Nb4FeCu (P4/nbm)

This crystal was modelled from Nb2Fe (I4/mcm) by making a 1 + 1 superlattice of Fe and Cu (001) planes.

Method
The geometry is from r2SCAN (VASP, 500 eV cutoff) under symmetry constraints. Single-point runs followed with LDA (GPAW). Values from PBEsol (VASP) and the machine-learned potential SevenNet-l3i5 follow a separate relaxation.

Computing times, on virtual CPUs of a shared Intel Xeon server
Method | k-points | One run
r2SCAN (VASP) | 6×5×5 | not given
r2SCAN (GPAW) | 6×5×5 | 3.3 min on 8 CPUs
PBEsol (VASP) | 6×5×5 | not given
LDA (GPAW) | 6×5×5 | 6.1 min on 2 CPUs
LAK (VASP) | 6×5×5 | not given
MS-PBEl (VASP) | 6×5×5 | not given
SevenNet-l3i5 | n/a | 1 s on 1 CPU
One run is the wall time to compute the 12-atom cell from scratch, at fixed geometry with those k-points, plus any analysis of its bands, orbitals and charges, which differs between methods.

The properties listed below are for a state with no moment on Fe. The density of states is a broadened average over interpolated bands, and can be 20% or more from the value at the Fermi level itself.

Structure
Tetragonal, P4/nbm (No. 125, origin choice 1), with a = 6.159 Å, c = 4.977 Å
Cu 2a (0, 0, 0)
Fe 2b (0, 0, 1/2)
Nb 8m (0.159, 0.341, 0.254)

Properties
Method | Formation energy (eV/atom) | Volume per atom (Å³) | Bulk modulus (GPa) | Density of states within 0.4 eV of E_F (states/eV per atom)
r2SCAN | 0.079 | 15.74 | n/a | 0.99
PBEsol | −0.017 | 15.38 | n/a | 1.04
SevenNet-l3i5 | 0.013 | 16.14 | 174 | n/a
LDA | n/a | n/a | n/a | 1.07

It has no band gap in r2SCAN, and the states at the Fermi level are mainly Nb d.

Stability
At 0 K, SevenNet-l3i5 finds no imaginary vibration in a supercell of 24 atoms. In r2SCAN it is unstable against its elements.